Relaxed structures: Pb3Ti2SnO9

In Pb3Ti2SnO9, every Ti atom was replaced by Zr, Nb or Hf. Each began in the structure of Pb3Ti2SnO9, and the atoms and the lattice relaxed within its symmetry.

Pb3Ti2SnO9 (Pm), relaxed in rSCAN (VASP):
{"group": "Pm", "cell": {"a": 5.727, "b": 3.969, "c": 8.941, "beta": 106.12}, "sites": [["O", "1a", 0.1611, 0, 0.3227], ["O", "1a", 0.5048, 0, 0.9967], ["O", "1a", 0.8346, 0, 0.6737], ["O", "1b", 0.1706, 0.5, 0.8351], ["O", "1b", 0.3375, 0.5, 0.1574], ["O", "1b", 0.5197, 0.5, 0.5077], ["O", "1b", 0.6694, 0.5, 0.8363], ["O", "1b", 0.8446, 0.5, 0.1699], ["O", "1b", 0.991, 0.5, 0.5049], ["Pb", "1a", 0.0858, 0, 0.0246], ["Pb", "1a", 0.4161, 0, 0.7082], ["Pb", "1a", 0.7141, 0, 0.3871], ["Sn", "1b", 0.193, 0.5, 0.3483], ["Ti", "1b", 0.5578, 0.5, 0.0254], ["Ti", "1b", 0.8803, 0.5, 0.6922]]}

Pb3Zr2SnO9 (Pm), relaxed in r2SCAN (VASP):
{"group": "Pm", "cell": {"a": 5.963, "b": 4.129, "c": 9.279, "beta": 108.75}, "sites": [["O", "1a", 0.1567, 0, 0.3462], ["O", "1a", 0.4972, 0, 0.0244], ["O", "1a", 0.8187, 0, 0.6676], ["O", "1b", 0.1841, 0.5, 0.8521], ["O", "1b", 0.3216, 0.5, 0.1694], ["O", "1b", 0.4981, 0.5, 0.5225], ["O", "1b", 0.6781, 0.5, 0.8399], ["O", "1b", 0.8453, 0.5, 0.1917], ["O", "1b", 0.9996, 0.5, 0.5004], ["Pb", "1a", 0.1025, 0, 0.0285], ["Pb", "1a", 0.4197, 0, 0.6632], ["Pb", "1a", 0.7513, 0, 0.3461], ["Sn", "1b", 0.1914, 0.5, 0.3459], ["Zr", "1b", 0.5399, 0.5, 0.0097], ["Zr", "1b", 0.8761, 0.5, 0.6824]]}

Pb3Zr2SnO9 (started in Pm), relaxed in PBEsol (VASP) (doubtful: it relaxed to a cell whose proportions differ from the given one's by over 8%):
{"group": "Amm2", "cell": {"a": 4.117, "b": 17.486, "c": 5.944}, "sites": [["O", "2a", 0, 0, 0.19], ["O", "4d", 0, 0.1613, 0.6876], ["O", "4e", 0.5, 0.0772, 0.4239], ["O", "4e", 0.5, 0.0889, 0.9349], ["O", "4e", 0.5, 0.2467, 0.9154], ["Pb", "2a", 0, 0, 0.5944], ["Pb", "4d", 0, 0.1596, 0.0856], ["Sn", "2b", 0.5, 0, 0.1531], ["Zr", "4e", 0.5, 0.168, 0.6388]]}

Pb3Zr2SnO9 (Pm), relaxed in rSCAN (VASP):
{"group": "Pm", "cell": {"a": 5.955, "b": 4.123, "c": 9.266, "beta": 108.75}, "sites": [["O", "1a", 0.1564, 0, 0.3462], ["O", "1a", 0.4971, 0, 0.0243], ["O", "1a", 0.8188, 0, 0.6678], ["O", "1b", 0.1842, 0.5, 0.8522], ["O", "1b", 0.3215, 0.5, 0.1694], ["O", "1b", 0.4982, 0.5, 0.5227], ["O", "1b", 0.6781, 0.5, 0.8399], ["O", "1b", 0.8452, 0.5, 0.1918], ["O", "1b", 0.9994, 0.5, 0.5003], ["Pb", "1a", 0.1025, 0, 0.0283], ["Pb", "1a", 0.4201, 0, 0.6636], ["Pb", "1a", 0.7511, 0, 0.3459], ["Sn", "1b", 0.1915, 0.5, 0.346], ["Zr", "1b", 0.54, 0.5, 0.0096], ["Zr", "1b", 0.8763, 0.5, 0.6823]]}

Pb3Nb2SnO9 (Pm), relaxed in PBEsol (VASP):
{"group": "Pm", "cell": {"a": 5.983, "b": 3.882, "c": 9.896, "beta": 98.74}, "sites": [["Nb", "1b", 0.4673, 0.5, 0.997], ["Nb", "1b", 0.8921, 0.5, 0.7149], ["O", "1a", 0.0976, 0, 0.2948], ["O", "1a", 0.4743, 0, 0.9558], ["O", "1a", 0.9469, 0, 0.6926], ["O", "1b", 0.0423, 0.5, 0.5037], ["O", "1b", 0.2318, 0.5, 0.0992], ["O", "1b", 0.2389, 0.5, 0.804], ["O", "1b", 0.6293, 0.5, 0.5909], ["O", "1b", 0.7105, 0.5, 0.1376], ["O", "1b", 0.7494, 0.5, 0.8665], ["Pb", "1a", 0.3624, 0, 0.6932], ["Pb", "1a", 0.8062, 0, 0.4245], ["Pb", "1a", 0.9558, 0, 0.0632], ["Sn", "1b", 0.2756, 0.5, 0.3525]]}

Pb3Nb2SnO9 (Pm), relaxed in rSCAN (VASP):
{"group": "Pm", "cell": {"a": 6.068, "b": 3.869, "c": 10.041, "beta": 98.69}, "sites": [["Nb", "1b", 0.4633, 0.5, 0.9974], ["Nb", "1b", 0.8913, 0.5, 0.7188], ["O", "1a", 0.0937, 0, 0.2924], ["O", "1a", 0.4712, 0, 0.9546], ["O", "1a", 0.9527, 0, 0.6934], ["O", "1b", 0.0451, 0.5, 0.4989], ["O", "1b", 0.2327, 0.5, 0.098], ["O", "1b", 0.2392, 0.5, 0.8044], ["O", "1b", 0.6411, 0.5, 0.593], ["O", "1b", 0.707, 0.5, 0.1327], ["O", "1b", 0.7484, 0.5, 0.8658], ["Pb", "1a", 0.3598, 0, 0.6963], ["Pb", "1a", 0.8106, 0, 0.4269], ["Pb", "1a", 0.9544, 0, 0.0652], ["Sn", "1b", 0.27, 0.5, 0.3523]]}

Pb3Hf2SnO9 (started in Pm), relaxed in PBEsol (VASP) (doubtful: it relaxed to a cell whose proportions differ from the given one's by over 8%):
{"group": "Amm2", "cell": {"a": 4.103, "b": 17.359, "c": 5.883}, "sites": [["Hf", "4e", 0.5, 0.1675, 0.6435], ["O", "2a", 0, 0, 0.1888], ["O", "4d", 0, 0.1646, 0.6831], ["O", "4e", 0.5, 0.0781, 0.4237], ["O", "4e", 0.5, 0.0891, 0.9292], ["O", "4e", 0.5, 0.2471, 0.9159], ["Pb", "2a", 0, 0, 0.5967], ["Pb", "4d", 0, 0.1633, 0.0911], ["Sn", "2b", 0.5, 0, 0.1515]]}

Pb3Hf2SnO9 (Pm), relaxed in rSCAN (VASP):
{"group": "Pm", "cell": {"a": 5.885, "b": 4.106, "c": 9.185, "beta": 108.69}, "sites": [["Hf", "1b", 0.5355, 0.5, 0.0109], ["Hf", "1b", 0.8706, 0.5, 0.6811], ["O", "1a", 0.158, 0, 0.3463], ["O", "1a", 0.4985, 0, 0.0175], ["O", "1a", 0.827, 0, 0.6746], ["O", "1b", 0.0007, 0.5, 0.5023], ["O", "1b", 0.1828, 0.5, 0.8517], ["O", "1b", 0.3282, 0.5, 0.1689], ["O", "1b", 0.5052, 0.5, 0.5232], ["O", "1b", 0.6773, 0.5, 0.8404], ["O", "1b", 0.8445, 0.5, 0.1897], ["Pb", "1a", 0.0923, 0, 0.0203], ["Pb", "1a", 0.4178, 0, 0.6715], ["Pb", "1a", 0.7485, 0, 0.346], ["Sn", "1b", 0.1937, 0.5, 0.3459]]}

Pb3Hf2SnO9 (Pm), held on the lattice of Pb3Ti2SnO9, relaxed in r2SCAN (VASP):
{"group": "Pm", "cell": {"a": 5.738, "b": 3.973, "c": 8.946, "beta": 106.02}, "sites": [["Hf", "1b", 0.546, 0.5, 0.0221], ["Hf", "1b", 0.8732, 0.5, 0.6876], ["O", "1a", 0.2159, 0, 0.3308], ["O", "1a", 0.4957, 0, 0.9941], ["O", "1a", 0.8143, 0, 0.6645], ["O", "1b", 0.0323, 0.5, 0.5163], ["O", "1b", 0.1782, 0.5, 0.8554], ["O", "1b", 0.3396, 0.5, 0.1682], ["O", "1b", 0.5378, 0.5, 0.493], ["O", "1b", 0.6396, 0.5, 0.821], ["O", "1b", 0.866, 0.5, 0.1772], ["Pb", "1a", 0.0787, 0, 0.0355], ["Pb", "1a", 0.3916, 0, 0.7009], ["Pb", "1a", 0.6799, 0, 0.3747], ["Sn", "1b", 0.1915, 0.5, 0.349]]}

Pb3Hf2SnO9 (Pm), held on the lattice of Pb3Ti2SnO9, relaxed in PBEsol (VASP):
{"group": "Pm", "cell": {"a": 5.716, "b": 3.959, "c": 8.904, "beta": 106.12}, "sites": [["Hf", "1b", 0.5456, 0.5, 0.0219], ["Hf", "1b", 0.8713, 0.5, 0.6878], ["O", "1a", 0.2237, 0, 0.3318], ["O", "1a", 0.4929, 0, 0.9932], ["O", "1a", 0.8121, 0, 0.6646], ["O", "1b", 0.0437, 0.5, 0.5224], ["O", "1b", 0.176, 0.5, 0.8581], ["O", "1b", 0.3365, 0.5, 0.1667], ["O", "1b", 0.5441, 0.5, 0.4905], ["O", "1b", 0.6336, 0.5, 0.8187], ["O", "1b", 0.8643, 0.5, 0.1801], ["Pb", "1a", 0.0784, 0, 0.0336], ["Pb", "1a", 0.3864, 0, 0.6989], ["Pb", "1a", 0.6791, 0, 0.3723], ["Sn", "1b", 0.1926, 0.5, 0.3498]]}

Pb3Hf2SnO9 (Pm), held on the lattice of Pb3Ti2SnO9, relaxed in rSCAN (VASP):
{"group": "Pm", "cell": {"a": 5.727, "b": 3.969, "c": 8.94, "beta": 106.13}, "sites": [["Hf", "1b", 0.5455, 0.5, 0.022], ["Hf", "1b", 0.8729, 0.5, 0.6874], ["O", "1a", 0.217, 0, 0.3309], ["O", "1a", 0.4952, 0, 0.9942], ["O", "1a", 0.8142, 0, 0.6642], ["O", "1b", 0.034, 0.5, 0.5169], ["O", "1b", 0.1785, 0.5, 0.8552], ["O", "1b", 0.3376, 0.5, 0.1673], ["O", "1b", 0.5387, 0.5, 0.4925], ["O", "1b", 0.6401, 0.5, 0.8213], ["O", "1b", 0.8652, 0.5, 0.1781], ["Pb", "1a", 0.0785, 0, 0.0355], ["Pb", "1a", 0.3912, 0, 0.7011], ["Pb", "1a", 0.6802, 0, 0.3746], ["Sn", "1b", 0.1916, 0.5, 0.349]]}
